Relaxed structures from a DFT study of Sb on S's site in CdS (F-43m)

They can include metastable forms and reference structures, such as a clean host or a free molecule. Learned potentials proposed many of the starting structures, and made any amorphous part.

A periodic cell (Cd27S26Sb, charge -1), relaxed in r2SCAN:
54
Lattice="-8.8163 0 8.8163 0 8.8163 8.8163 -8.8163 8.8163 0" pbc="T T T"
Cd -5.878 2.941 2.942
Cd -2.939 5.884 2.949
Cd -0.084 3.013 3.046
Cd -8.82 5.88 2.952
Cd -11.754 8.817 2.97
Cd -5.83 8.755 2.981
S -4.413 4.411 4.415
S -7.36 7.308 4.445
S -10.338 10.271 4.481
Cd -8.815 2.939 5.895
Cd -2.945 2.971 5.898
Cd -5.877 5.895 5.878
Cd -14.695 8.821 5.897
Cd -8.821 8.806 5.878
S -7.345 4.443 7.305
S -4.404 7.349 7.347
S -13.178 10.272 7.313
S -10.28 7.325 7.356
S -7.347 10.273 7.352
S -10.285 13.236 7.365
Cd -11.734 2.934 8.826
Cd -5.794 3.023 8.752
Cd -14.686 5.879 8.812
Cd -8.81 5.853 8.823
Cd -2.935 5.903 8.827
Cd -11.761 8.806 8.812
Cd -5.877 8.814 8.822
Cd -0.062 8.758 8.779
Cd -8.817 11.754 8.815
S -10.323 4.443 10.294
S -13.186 7.299 10.276
S -7.349 7.337 10.292
Sb -16.171 10.331 10.291
S -10.287 10.277 10.284
S -4.405 10.274 10.297
S -7.349 13.217 10.289
S -13.177 13.272 10.303
S -10.322 16.129 10.321
Cd -8.822 8.817 11.756
Cd -11.769 11.753 11.756
Cd -14.701 14.682 11.767
S -10.293 7.351 13.233
S -7.346 10.276 13.228
S -10.287 13.206 13.23
S -13.232 16.15 13.24
S -13.2 10.286 13.252
S -16.162 13.269 13.286
Cd -8.825 5.903 14.709
Cd -11.762 8.838 14.694
Cd -14.696 11.752 14.684
Cd -11.754 14.685 14.698
S -10.312 10.282 16.136
S -16.153 16.129 16.145
S -13.22 13.202 16.169

A periodic cell (Cd27S26Sb, charge +1), relaxed in r2SCAN:
54
Lattice="-8.8163 0 8.8163 0 8.8163 8.8163 -8.8163 8.8163 0" pbc="T T T"
Cd -2.774 2.77 0.039
Cd -5.916 5.923 0.044
Cd -3.419 6.372 3.113
Cd -6.285 9.232 3.054
Cd -8.607 11.551 3.689
S -4.382 4.415 4.289
S -7.446 7.424 4.4
S -10.34 10.093 4.618
Cd -5.858 5.977 5.712
Cd -2.95 2.985 5.84
Cd -11.718 5.851 5.982
Cd -8.858 8.656 6.139
Cd -5.716 11.792 6.139
S -7.295 4.488 7.105
S -4.416 7.347 7.278
S -13.186 10.284 7.285
S -10.282 13.216 7.305
S -7.33 10.258 7.405
S -10.306 7.196 7.624
Cd -5.705 3.166 8.589
Cd -0.239 8.619 8.594
Cd -2.954 5.882 8.735
Cd -5.844 8.781 8.843
Cd -8.831 11.768 8.81
Cd -8.641 5.712 8.86
Cd -11.8 8.866 8.862
Sb -16.558 10.659 9.87
S -9.53 3.648 10.221
S -7.306 7.286 10.319
S -13.559 7.677 10.31
S -4.35 10.237 10.312
S -10.299 10.306 10.295
S -7.373 13.234 10.286
S -13.171 13.265 10.265
S -10.347 16.089 10.271
Cd -8.797 8.832 11.686
Cd -5.888 11.74 11.672
Cd -11.763 11.789 11.759
Cd -14.614 14.693 11.779
Cd -8.847 14.696 11.76
Cd -11.748 17.563 11.779
S -10.29 7.319 13.125
S -7.308 10.252 13.163
S -13.302 10.373 13.224
S -10.307 13.236 13.239
S -13.172 16.111 13.307
S -15.966 13.276 13.438
Cd -11.846 8.806 14.548
Cd -8.788 11.736 14.597
Cd -8.85 5.892 14.665
Cd -5.87 8.82 14.669
S -10.352 10.232 15.93
S -16.157 16.129 16.105
S -13.077 13.24 16.434

A periodic cell (Cd27S26Sb, charge +1, atomic moments summing to 1.1 μB), relaxed in r2SCAN:
54
Lattice="-8.8163 0 8.8163 0 8.8163 8.8163 -8.8163 8.8163 0" pbc="T T T"
Cd -5.887 5.88 0.021
Cd -8.792 5.881 2.925
Cd -2.955 5.873 2.946
Cd -0.212 3.154 3.139
Cd -5.705 8.774 3.122
S -4.401 4.378 4.411
S -7.336 7.325 4.423
S -10.296 10.237 4.426
Cd -11.753 5.889 5.876
Cd -5.861 5.873 5.861
Cd -2.936 8.733 5.876
Cd -8.786 8.803 5.903
Cd -11.749 11.753 5.88
Cd -5.855 11.754 5.917
Cd -8.817 14.683 5.893
S -7.387 4.43 7.309
S -10.29 7.35 7.344
S -13.204 10.238 7.332
S -4.41 7.304 7.364
S -7.336 10.277 7.353
S -10.279 13.196 7.351
Cd -5.684 3.153 8.595
Cd -0.189 8.767 8.61
Cd -8.815 5.92 8.814
Cd -11.732 8.804 8.846
Cd -5.87 8.815 8.812
Cd -8.805 11.742 8.825
Cd -2.978 11.758 8.798
Cd -11.735 14.684 8.816
S -10.314 4.426 10.245
S -13.216 7.332 10.297
S -7.344 7.347 10.286
Sb -16.159 10.262 10.286
S -10.279 10.278 10.294
S -4.407 10.278 10.28
S -13.202 13.228 10.319
S -7.343 13.211 10.287
S -10.28 16.154 10.279
Cd -2.959 8.808 11.729
Cd -5.881 11.748 11.747
Cd -5.877 5.916 11.752
Cd -8.819 8.815 11.758
Cd -11.716 11.755 11.774
S -10.268 7.302 13.215
S -7.349 10.278 13.219
S -16.122 13.231 13.248
S -10.277 13.257 13.213
S -13.216 16.163 13.224
S -13.131 10.317 13.316
Cd -8.831 11.76 14.647
Cd -5.896 8.808 14.664
S -10.376 10.328 16.068
S -13.229 13.257 16.171
S -16.16 16.148 16.156

A periodic cell (Cd27S26Sb, charge +3), relaxed in r2SCAN:
54
Lattice="-8.8163 0 8.8163 0 8.8163 8.8163 -8.8163 8.8163 0" pbc="T T T"
Cd -2.921 0.013 2.911
Cd -3.172 5.923 3.148
Cd -5.712 8.437 3.231
Cd -8.932 12.063 3.591
S -4.426 4.214 4.445
S -7.395 7.174 4.538
S -10.227 10.19 4.471
Cd -3.138 8.705 5.695
Cd -5.799 5.758 5.894
Cd -11.698 11.648 5.946
Cd -8.783 8.76 6.008
Cd -5.853 11.731 5.991
Cd -8.82 14.776 5.999
S -10.308 7.284 7.398
S -4.443 7.254 7.354
S -13.22 10.224 7.416
S -7.336 10.258 7.398
S -10.287 13.206 7.351
S -7.441 4.057 7.494
Cd -3.051 11.618 8.693
Cd -8.789 5.941 8.817
Cd -5.875 8.784 8.837
Cd -8.839 11.736 8.829
Cd -13.971 12.115 8.767
Cd -5.978 14.646 8.801
Cd -11.544 14.872 8.804
Cd -11.716 8.78 8.884
Sb -7.917 2.564 9.507
S -9.931 3.925 10.116
S -13.248 7.252 10.271
S -7.341 7.302 10.3
S -4.411 10.248 10.291
S -10.298 10.266 10.312
S -7.38 13.195 10.292
S -10.127 16.33 10.282
S -12.952 13.494 10.441
Cd -8.839 8.778 11.733
Cd -5.951 11.685 11.691
Cd -8.848 14.676 11.699
Cd -5.821 6.001 11.812
Cd -11.7 11.74 11.799
S -13.371 10.32 13.111
S -10.3 7.244 13.182
S -7.373 10.232 13.194
S -10.307 13.285 13.221
S -13.168 16.25 13.276
S -16.009 13.389 13.413
Cd -8.953 11.657 14.521
Cd -5.91 8.837 14.675
Cd -11.791 14.702 14.701
S -10.55 10.235 15.868
S -13.223 13.258 16.204
S -16.154 16.24 16.216
Cd -8.985 8.933 17.356

A periodic cell (Cd27S26Sb, atomic moments summing to 0.6 μB), relaxed in r2SCAN:
54
Lattice="-8.8163 0 8.8163 0 8.8163 8.8163 -8.8163 8.8163 0" pbc="T T T"
Cd -2.952 5.881 2.967
Cd -5.811 8.724 3.024
S -4.404 4.377 4.421
S -10.272 10.285 4.407
S -7.36 7.295 4.451
Cd -11.754 5.87 5.884
Cd -5.854 5.882 5.872
Cd -0.028 5.882 5.899
Cd -8.804 8.812 5.885
Cd -2.942 8.808 5.881
Cd -11.756 11.735 5.887
Cd -5.859 11.732 5.892
S -7.384 4.457 7.299
S -10.298 7.359 7.345
S -4.408 7.334 7.355
S -13.239 10.287 7.37
S -7.346 10.275 7.357
S -10.294 13.196 7.353
Cd -5.798 3.154 8.738
Cd -0.073 8.729 8.74
Cd -8.826 5.904 8.815
Cd -2.933 5.881 8.807
Cd -11.758 8.814 8.837
Cd -5.878 8.814 8.822
Cd -2.941 11.739 8.809
Cd -8.814 11.751 8.827
Cd -5.875 14.685 8.818
S -10.334 4.451 10.263
S -13.195 7.299 10.284
S -7.347 7.341 10.294
Sb -16.168 10.29 10.294
S -10.284 10.276 10.295
S -4.41 10.277 10.291
S -7.349 13.216 10.291
S -13.174 13.269 10.336
S -10.317 16.117 10.302
Cd -2.937 8.817 11.749
Cd -5.87 5.91 11.777
Cd -8.819 8.814 11.762
Cd -11.752 11.732 11.781
Cd -5.886 11.752 11.754
Cd -8.822 14.686 11.764
Cd -8.897 3.152 11.861
S -10.286 7.335 13.231
S -7.349 10.276 13.23
S -10.289 13.213 13.234
S -13.208 16.179 13.246
S -13.196 10.27 13.263
S -16.122 13.274 13.296
Cd -5.89 8.815 14.702
Cd -8.833 11.737 14.696
S -10.32 10.272 16.135
S -16.152 16.112 16.135
S -13.219 13.213 16.168

A periodic cell (Cd27S26Sb, charge +2, atomic moments summing to 0.6 μB), relaxed in r2SCAN:
54
Lattice="-8.8163 0 8.8163 0 8.8163 8.8163 -8.8163 8.8163 0" pbc="T T T"
Cd -5.921 5.912 0.053
Cd -6.231 9.213 3.045
Cd -3.445 6.363 3.136
Cd -8.608 11.582 3.716
S -4.404 4.409 4.317
S -7.437 7.435 4.396
S -10.333 10.106 4.615
Cd -5.883 5.965 5.733
Cd -3.066 8.781 5.726
Cd -2.945 2.991 5.845
Cd -0.065 5.875 5.845
Cd -11.719 5.855 5.973
Cd -8.848 8.67 6.137
Cd -5.723 11.793 6.155
S -7.327 4.443 7.143
S -4.431 7.33 7.301
S -13.187 10.245 7.282
S -10.306 13.226 7.334
S -7.331 10.262 7.411
S -10.304 7.201 7.604
Cd -0.3 8.564 8.409
Cd -5.578 3.239 8.468
Cd -2.95 5.907 8.78
Cd -2.816 11.601 8.842
Cd -8.833 11.765 8.81
Cd -8.651 5.759 8.857
Cd -11.78 8.847 8.881
Cd -5.849 8.791 8.851
Sb -16.61 10.663 9.829
S -9.513 3.622 10.216
S -7.312 7.291 10.325
S -13.558 7.668 10.306
S -4.353 10.25 10.312
S -10.3 10.306 10.295
S -13.203 13.243 10.286
S -7.379 13.233 10.284
S -10.291 16.167 10.258
Cd -8.814 8.827 11.691
Cd -5.894 11.747 11.671
Cd -8.829 14.706 11.748
Cd -11.739 11.778 11.773
Cd -14.636 14.714 11.797
Cd -11.755 17.592 11.781
S -10.308 7.315 13.13
S -7.313 10.249 13.153
S -13.304 10.389 13.229
S -10.299 13.261 13.224
S -13.157 16.115 13.29
S -15.963 13.287 13.453
Cd -5.877 8.808 14.631
Cd -8.803 11.725 14.551
S -10.391 10.26 15.905
S -16.141 16.107 16.079
S -13.08 13.259 16.421

A periodic cell (Cd27S26Sb, charge +5), relaxed in r2SCAN:
54
Lattice="-8.8163 0 8.8163 0 8.8163 8.8163 -8.8163 8.8163 0" pbc="T T T"
Cd -5.888 5.83 0.075
Cd -8.767 5.845 2.941
Cd -3.089 6.035 3.204
Cd -5.57 8.541 3.299
Cd -9.116 12.046 3.534
S -10.296 10.161 4.449
S -4.36 4.298 4.474
S -7.354 7.288 4.493
Cd -5.66 5.993 5.788
Cd -3 8.62 5.827
Cd -11.784 5.916 5.873
Cd -8.777 8.821 5.974
Cd -11.676 11.656 5.961
Cd -5.87 11.71 5.986
Cd -8.709 14.589 5.963
S -10.345 7.368 7.326
S -13.203 10.162 7.335
S -7.343 10.273 7.397
S -10.277 13.201 7.382
S -7.491 4.215 7.488
S -4.347 7.289 7.476
Cd -5.268 3.259 8.493
Cd -0.343 8.201 8.47
Cd -8.818 6.178 8.8
Cd -5.899 8.83 8.839
Cd -3.251 11.767 8.81
Cd -11.703 8.827 8.884
Cd -8.808 11.747 8.853
Cd -11.684 14.613 8.945
Sb -8.49 2.599 9.057
S -10.053 4.157 10.111
S -13.191 7.308 10.312
S -7.315 7.346 10.323
S -10.27 10.274 10.312
S -4.43 10.252 10.319
S -7.347 13.204 10.312
S -13.212 13.216 10.414
S -10.295 16.15 10.398
Cd -8.818 8.818 11.731
Cd -5.885 11.763 11.737
Cd -5.87 5.945 11.784
Cd -3.013 8.816 11.773
Cd -11.695 11.71 11.773
S -7.312 10.239 13.178
S -10.348 13.298 13.193
S -13.224 16.16 13.233
S -10.167 7.282 13.299
S -13.136 10.293 13.339
S -16.036 13.204 13.263
Cd -8.817 11.787 14.314
Cd -5.88 8.81 14.624
S -13.249 13.287 16.143
S -16.053 16.126 16.155
S -10.101 10.435 16.31

A periodic cell (Cd27S26Sb, charge +4, atomic moments summing to 0.5 μB), relaxed in r2SCAN:
54
Lattice="-8.8163 0 8.8163 0 8.8163 8.8163 -8.8163 8.8163 0" pbc="T T T"
Cd -3.147 5.996 3.19
Cd -5.658 8.494 3.253
Cd -9.035 12.051 3.591
S -4.396 4.247 4.45
S -7.382 7.231 4.512
S -10.272 10.169 4.466
Cd -5.706 5.901 5.814
Cd -3.028 8.738 5.793
Cd -8.784 8.782 5.994
Cd -11.688 11.658 5.955
Cd -5.858 11.724 5.988
Cd -8.774 14.7 5.984
S -10.334 7.319 7.36
S -4.39 7.282 7.404
S -13.207 10.183 7.369
S -7.341 10.262 7.39
S -10.288 13.21 7.371
S -7.434 4.145 7.5
Cd -0.316 8.541 8.462
Cd -13.97 12.113 8.606
Cd -3.111 11.653 8.721
Cd -8.799 6.071 8.804
Cd -5.876 8.811 8.83
Cd -8.831 11.73 8.83
Cd -5.928 14.626 8.849
Cd -11.713 8.79 8.891
Cd -11.616 14.762 8.884
Sb -8.117 2.618 9.324
S -9.963 4.028 10.113
S -13.231 7.275 10.289
S -7.332 7.342 10.308
S -10.292 10.27 10.309
S -4.416 10.258 10.301
S -7.371 13.187 10.293
S -13.085 13.37 10.439
S -10.2 16.243 10.364
Cd -8.839 8.803 11.739
Cd -5.926 11.718 11.707
Cd -8.799 14.644 11.737
Cd -5.865 5.991 11.804
Cd -2.982 8.826 11.753
Cd -11.695 11.728 11.794
S -10.245 7.268 13.238
S -7.346 10.241 13.19
S -13.274 10.308 13.206
S -10.315 13.278 13.223
S -16.03 13.304 13.344
S -13.196 16.2 13.261
Cd -8.91 11.68 14.459
Cd -5.9 8.825 14.644
Cd -11.792 14.701 14.694
S -10.397 10.284 16.016
S -13.225 13.258 16.185
S -16.092 16.184 16.198

A periodic cell (Cd27S26Sb, charge +5), relaxed in r2SCAN:
54
Lattice="-8.8163 0 8.8163 0 8.8163 8.8163 -8.8163 8.8163 0" pbc="T T T"
Cd -2.775 5.751 3.191
Cd -0.298 3.237 3.261
Cd -5.576 8.443 3.537
S -4.511 4.456 4.441
S -7.475 7.299 4.463
S -10.341 10.268 4.476
Cd -2.849 3.135 5.777
Cd -0.189 5.788 5.791
Cd -11.781 5.873 5.913
Cd -5.979 5.928 5.967
Cd -8.828 8.849 5.955
Cd -3.056 8.91 5.968
Cd -5.941 11.727 5.972
S -7.509 4.426 7.335
S -10.307 7.32 7.334
S -4.412 7.309 7.388
S -7.359 10.25 7.397
S -10.318 13.249 7.445
S -13.423 10.231 7.48
Cd -0.689 8.543 8.506
Cd -5.599 3.649 8.55
Cd -5.893 8.792 8.844
Cd -11.491 8.893 8.779
Cd -8.795 11.725 8.828
Cd -5.956 14.48 8.779
Cd -8.854 5.96 8.87
Cd -3.063 11.786 8.882
Cd -11.789 14.739 8.939
Sb -15.048 9.226 9.045
S -13.512 7.641 10.069
S -10.35 4.444 10.291
S -7.353 7.328 10.313
S -10.268 10.315 10.335
S -4.443 10.267 10.302
S -7.393 13.219 10.303
S -13.184 13.244 10.447
S -10.301 16.148 10.419
Cd -8.795 8.812 11.723
Cd -5.883 11.766 11.701
Cd -5.914 5.939 11.798
Cd -3.008 8.86 11.769
Cd -11.696 11.726 11.817
Cd -8.84 14.61 11.788
S -7.414 10.364 13.162
S -10.346 13.252 13.25
S -13.192 16.133 13.236
S -10.328 7.465 13.298
S -13.26 10.365 13.257
S -16.156 13.264 13.311
Cd -5.874 8.89 14.332
Cd -8.872 11.78 14.607
S -10.375 10.439 16.143
S -13.249 13.223 16.152
S -16.076 16.443 16.31

A periodic cell (Cd27S26Sb, charge +4, atomic moments summing to 0.5 μB), relaxed in r2SCAN:
54
Lattice="-8.8163 0 8.8163 0 8.8163 8.8163 -8.8163 8.8163 0" pbc="T T T"
Cd -5.882 5.827 0.073
Cd -5.872 2.934 2.954
Cd -8.751 5.826 2.953
Cd -2.973 5.912 3.099
Cd -5.547 8.513 3.276
Cd -0.287 3.21 3.458
S -4.358 4.321 4.461
S -7.335 7.288 4.475
S -10.293 10.171 4.453
Cd -5.724 5.912 5.849
Cd -11.771 5.899 5.871
Cd -2.967 8.659 5.853
Cd -8.761 8.81 5.947
Cd -11.699 11.678 5.941
Cd -8.741 14.627 5.95
Cd -5.877 11.697 5.954
S -10.327 7.36 7.319
S -7.351 4.356 7.381
S -4.351 7.294 7.443
S -13.191 10.175 7.35
S -7.333 10.258 7.394
S -10.268 13.191 7.377
Cd -5.353 3.226 8.534
Cd -0.276 8.317 8.555
Cd -8.816 6.144 8.805
Cd -5.88 8.804 8.829
Cd -8.8 11.738 8.846
Cd -3.248 11.778 8.835
Cd -11.701 8.811 8.883
Cd -11.692 14.632 8.902
Sb -8.638 2.759 9.016
S -10.257 4.343 10.268
S -13.168 7.282 10.306
S -7.314 7.34 10.328
S -4.431 10.235 10.33
S -10.255 10.26 10.311
S -7.33 13.18 10.315
S -13.186 13.215 10.402
S -10.286 16.121 10.399
Cd -5.86 5.923 11.782
Cd -8.812 8.809 11.758
Cd -2.988 8.802 11.775
Cd -11.686 11.7 11.773
S -7.315 10.239 13.212
S -10.323 13.266 13.211
S -13.22 16.153 13.241
S -10.194 7.291 13.285
S -13.145 10.284 13.314
S -16.06 13.212 13.265
Cd -8.792 11.789 14.412
Cd -5.869 8.806 14.654
S -13.256 13.269 16.13
S -16.066 16.125 16.171
S -10.211 10.355 16.252

A periodic cell (Cd27S26Sb, charge +3), relaxed in r2SCAN:
54
Lattice="-8.8163 0 8.8163 0 8.8163 8.8163 -8.8163 8.8163 0" pbc="T T T"
Cd -5.913 5.912 0.024
Sb -8.475 9.41 1.939
Cd -5.813 2.889 2.93
Cd -5.983 8.599 3.045
Cd -8.67 5.666 3.11
S -9.795 10.124 3.946
S -4.297 4.357 4.374
S -7.256 7.083 4.633
Cd -3.149 8.771 5.622
Cd -5.841 0.096 5.846
Cd -11.752 5.898 5.909
Cd -8.667 8.727 5.924
Cd -5.746 5.698 6.035
Cd -2.977 3.198 6.099
S -10.293 7.403 7.309
S -13.119 10.3 7.346
S -7.305 10.28 7.334
S -4.298 7.313 7.372
S -10.082 13.269 7.367
S -7.363 4.284 7.457
Cd -5.447 3.29 8.631
Cd -8.781 5.985 8.75
Cd -5.836 8.807 8.774
Cd -3.071 11.817 8.755
Cd -11.54 14.787 8.791
Cd -11.677 8.831 8.87
Cd -8.717 11.709 8.874
S -10.41 4.55 10.116
S -13.284 7.428 10.239
S -7.322 7.377 10.254
S -10.247 10.303 10.303
S -4.357 10.256 10.251
S -7.263 13.188 10.306
S -13.029 13.387 10.337
S -9.959 16.206 10.473
Cd -11.828 5.996 11.69
Cd -5.825 6.013 11.724
Cd -8.787 8.832 11.745
Cd -3.018 8.783 11.725
Cd -11.733 11.706 11.771
Cd -9.132 3.669 11.964
S -13.41 10.301 13.054
S -10.285 7.346 13.183
S -7.331 10.306 13.218
S -10.356 13.221 13.24
S -16.068 13.339 13.235
S -13.188 16.214 13.269
Cd -8.796 11.813 14.608
Cd -8.732 6.03 14.674
Cd -14.687 11.752 14.692
S -10.652 10.492 15.789
S -13.319 13.308 16.125
S -16.142 16.309 16.2
Cd -9.11 9.027 16.858

A periodic cell (Cd27S26Sb, charge +2, atomic moments summing to 0.5 μB), relaxed in r2SCAN:
54
Lattice="-8.8163 0 8.8163 0 8.8163 8.8163 -8.8163 8.8163 0" pbc="T T T"
Sb -8.138 10.11 2.17
Cd -5.871 8.748 3.164
S -9.892 10.176 3.989
S -4.41 4.327 4.305
S -7.366 7.122 4.443
Cd -8.752 8.713 5.845
Cd -2.969 3.057 5.861
Cd -5.891 5.713 5.883
Cd -3.002 8.684 5.868
Cd -5.889 11.693 5.918
Cd -0.019 6.03 6.011
S -13.153 10.238 7.224
S -7.445 4.28 7.349
S -4.433 7.182 7.344
S -10.344 7.362 7.255
S -7.354 10.193 7.323
S -10.234 13.148 7.31
Cd -5.604 3.139 8.508
Cd -8.843 5.946 8.7
Cd -0.337 8.797 8.739
Cd -5.876 8.727 8.777
Cd -11.74 8.799 8.807
Cd -8.794 11.665 8.806
Cd -3.076 11.717 8.751
Cd -11.791 14.539 8.809
Cd -5.967 14.712 8.814
S -10.523 4.595 10.112
S -13.377 7.471 10.239
S -7.359 13.16 10.245
S -7.371 7.279 10.259
S -10.291 10.234 10.269
S -4.424 10.203 10.251
S -13.273 13.108 10.35
S -10.357 15.977 10.275
Cd -11.946 6.024 11.706
Cd -5.825 5.953 11.741
Cd -2.958 8.737 11.671
Cd -8.846 8.755 11.728
Cd -5.919 11.672 11.681
Cd -8.85 14.556 11.741
Cd -11.741 11.646 11.783
Cd -9.015 3.941 11.871
S -10.319 7.27 13.195
S -7.388 10.241 13.173
S -10.348 13.168 13.227
S -13.204 16.197 13.24
S -13.21 10.253 13.301
S -16.073 13.402 13.391
Cd -5.948 8.809 14.642
Cd -8.889 11.665 14.619
Cd -11.806 14.644 14.675
S -10.449 10.286 16.067
S -13.316 13.256 16.16
S -16.21 16.313 16.27

A periodic cell (Cd27S26Sb, charge +2, atomic moments summing to 0.5 μB), relaxed in r2SCAN:
54
Lattice="-8.8163 0 8.8163 0 8.8163 8.8163 -8.8163 8.8163 0" pbc="T T T"
Cd -3.228 6.081 2.968
Cd -0.493 3.332 3.175
Cd -5.861 8.977 4.085
S -4.53 4.444 4.382
S -10.331 10.229 4.35
S -7.435 7.202 4.655
Cd -0.118 5.777 5.736
Cd -3.006 2.954 5.766
Cd -8.812 2.896 5.925
Cd -8.938 8.826 5.96
Cd -5.935 11.847 6.007
Cd -5.899 5.758 6.084
Cd -2.755 8.741 6.172
S -13.249 10.225 7.186
S -7.402 10.277 7.348
S -10.362 13.172 7.291
S -10.352 7.282 7.357
S -4.417 7.296 7.438
S -7.398 4.293 7.521
Cd -11.75 8.854 8.706
Cd -14.428 11.838 8.695
Cd -6.028 14.612 8.658
Cd -8.729 17.428 8.748
Cd -5.932 8.816 8.823
Cd -3.003 11.719 8.837
Cd -8.9 11.751 8.812
Cd -8.856 5.905 8.859
Cd -11.72 14.655 8.861
S -13.588 7.571 10.071
S -7.398 13.213 10.246
S -10.549 4.599 10.281
S -7.402 7.356 10.303
Sb -15.279 9.407 10.27
S -10.369 10.255 10.267
S -4.469 10.273 10.288
S -10.247 16.126 10.306
S -13.191 13.189 10.366
Cd -5.924 5.895 11.715
Cd -2.998 8.774 11.668
Cd -5.958 11.749 11.722
Cd -8.891 8.829 11.751
Cd -11.713 11.735 11.82
Cd -8.803 14.661 11.772
S -16.172 13.127 13.138
S -10.404 7.357 13.199
S -7.41 10.28 13.195
S -13.222 16.11 13.167
S -10.229 13.192 13.266
S -12.929 10.438 13.666
Cd -5.938 8.754 14.546
Cd -11.77 14.663 14.631
S -16.225 16.025 15.922
S -13.194 13.251 16.192
S -10.149 10.289 16.377

A periodic cell (Cd64S63Sb, charge -1), relaxed in r2SCAN:
128
Lattice="-11.755 0 11.755 0 11.755 11.755 -11.755 11.755 0" pbc="T T T"
Cd -5.869 2.938 2.938
Cd -8.819 5.887 2.935
Cd -11.755 8.838 2.941
Cd -5.852 8.795 2.948
Cd -14.674 11.759 2.949
Cd -0.078 3.013 3.031
Cd -2.968 5.912 2.952
Cd -8.756 11.689 2.989
S -4.418 4.416 4.417
S -7.343 7.342 4.412
S -10.283 10.23 4.463
S -13.292 13.227 4.484
Cd -8.818 2.939 5.886
Cd -2.972 2.96 5.915
Cd -5.878 5.888 5.878
Cd -0.014 5.917 5.914
Cd -14.694 8.814 5.88
Cd -8.807 8.798 5.901
Cd -11.754 11.755 5.858
Cd -5.856 11.754 5.899
S -7.34 4.416 7.338
S -10.301 7.35 7.343
S -4.408 7.352 7.349
S -10.287 13.223 7.343
S -13.223 10.28 7.35
S -7.342 10.284 7.353
S -16.165 13.207 7.353
S -13.232 16.174 7.364
Cd -11.75 2.937 8.843
Cd -5.85 2.958 8.791
Cd -14.691 5.873 8.82
Cd -8.803 5.914 8.785
Cd -2.94 5.89 8.822
Cd -17.633 8.815 8.816
Cd -11.763 8.813 8.821
Cd -5.876 8.828 8.816
Cd -0.009 8.8 8.797
Cd -14.692 11.746 8.817
Cd -20.574 11.762 8.845
Cd -8.82 11.761 8.81
Cd -2.964 11.754 8.791
Cd -11.752 14.692 8.809
S -10.276 4.472 10.221
S -19.038 13.23 10.226
S -13.22 7.338 10.29
S -7.339 7.36 10.279
S -16.161 10.28 10.286
S -10.283 10.283 10.286
S -4.414 10.284 10.283
S -13.225 13.224 10.286
S -7.345 13.22 10.288
S -16.153 16.172 10.283
S -10.287 16.162 10.287
S -13.228 19.1 10.287
Cd -8.736 3.021 11.684
Cd -5.845 5.917 11.745
Cd -14.69 8.813 11.746
Cd -0.065 11.693 11.702
Cd -14.664 2.935 11.764
Cd -11.749 5.846 11.762
Cd -20.571 8.836 11.753
Cd -8.819 8.81 11.761
Cd -2.963 8.8 11.751
Cd -17.654 11.756 11.752
Cd -11.757 11.754 11.754
Cd -5.869 11.761 11.762
Cd -14.702 14.693 11.758
Cd -8.814 14.697 11.754
Cd -11.752 17.642 11.759
S -13.286 4.468 13.237
S -16.165 7.348 13.209
S -10.285 7.339 13.226
S -19.043 10.225 13.223
S -13.225 10.282 13.226
S -7.345 10.283 13.226
S -16.169 13.223 13.222
S -10.285 13.222 13.226
S -4.4 13.222 13.231
Sb -22.044 13.254 13.225
S -19.035 16.233 13.223
S -13.225 16.163 13.223
S -7.345 16.162 13.228
S -16.159 19.107 13.245
S -10.285 19.107 13.225
S -13.284 21.985 13.232
Cd -11.752 8.809 14.691
Cd -14.702 11.76 14.688
Cd -8.814 11.755 14.698
Cd -17.658 14.692 14.689
Cd -11.757 14.698 14.696
Cd -20.576 17.609 14.695
Cd -14.696 17.632 14.703
Cd -17.635 20.572 14.707
S -13.232 7.36 16.173
S -16.157 10.283 16.167
S -10.287 10.283 16.165
S -19.05 13.219 16.214
S -13.225 13.221 16.163
S -7.345 13.225 16.167
S -22.047 16.231 16.235
S -16.164 16.158 16.162
S -10.282 16.163 16.164
S -19.104 19.099 16.167
S -13.225 19.097 16.166
S -16.166 22.038 16.171
Cd -14.696 8.826 17.635
Cd -11.751 11.761 17.64
Cd -20.575 14.691 17.607
Cd -14.694 14.703 17.633
Cd -17.634 17.629 17.632
Cd -11.763 17.632 17.635
Cd -20.563 20.574 17.636
Cd -17.636 23.503 17.639
S -13.228 10.283 19.097
S -16.164 13.239 19.101
S -10.283 13.223 19.108
S -19.103 16.157 19.102
S -13.221 16.158 19.104
S -22.024 19.107 19.111
S -16.163 19.094 19.105
S -19.104 22.04 19.109
Cd -17.631 14.703 20.573
Cd -20.562 17.63 20.57
S -13.279 13.219 21.987
S -16.158 16.155 22.046
S -19.1 19.095 22.041
S -22.043 21.986 21.99
Cd -17.629 17.63 23.502
